Monoclinic Ta3WC2N2 from first principles

The starting structure is that of TaN (P-6m2), with 1/2 of the N replaced by C and 1/4 of the Ta replaced by W in one ordered arrangement.

Structure relaxed by PBE in the program VASP. Relaxed separately: the machine-learned potential PET-OMAD-S.

Computing times, on virtual CPUs of a shared server
Method | k-points | One run
PBE (VASP) | 12×8×12 | 3.2 min on 4 CPUs
TPSS (VASP) | 12×8×12 | 4.3 min on 8 CPUs
PET-OMAD-S | n/a | under 1 s on 1 CPU
One run is the wall time to compute the 8-atom cell from scratch, at fixed geometry with those k-points, plus any analysis of its bands, orbitals and charges, which differs between methods.

The density of states is a broadened average over interpolated bands, and can be 20% or more from the value at the Fermi level itself. The formation energy's elemental references include diamond-cubic C.

The crystal is monoclinic (Cm). Its primitive cell in POSCAR format:
Ta3WC2N2
1.0
0 -2.9706 0
-5.1486 0 0.0001
2.5876 1.4853 -5.7598
C N Ta W
2 2 3 1
Direct
0.4983 0.8282 0.9967
0.7536 0.09 0.5072
0.997 0.3306 0.9939
0.2512 0.5835 0.5025
0.1253 0.124 0.2506
0.6246 0.6281 0.2493
0.8755 0.8752 0.751
0.3744 0.3737 0.7488

At 0 K, PET-OMAD-S finds no imaginary vibration in a supercell of 32 atoms.

Formation energy (eV/atom): PBE gives −0.661, PET-OMAD-S gives −0.796
Volume per atom (Å³): PBE gives 11.01, PET-OMAD-S gives 10.72
Bulk modulus (GPa): PET-OMAD-S gives 320
Density of states at E_F (states/eV per atom): PBE gives 0.39

It has no band gap in PBE.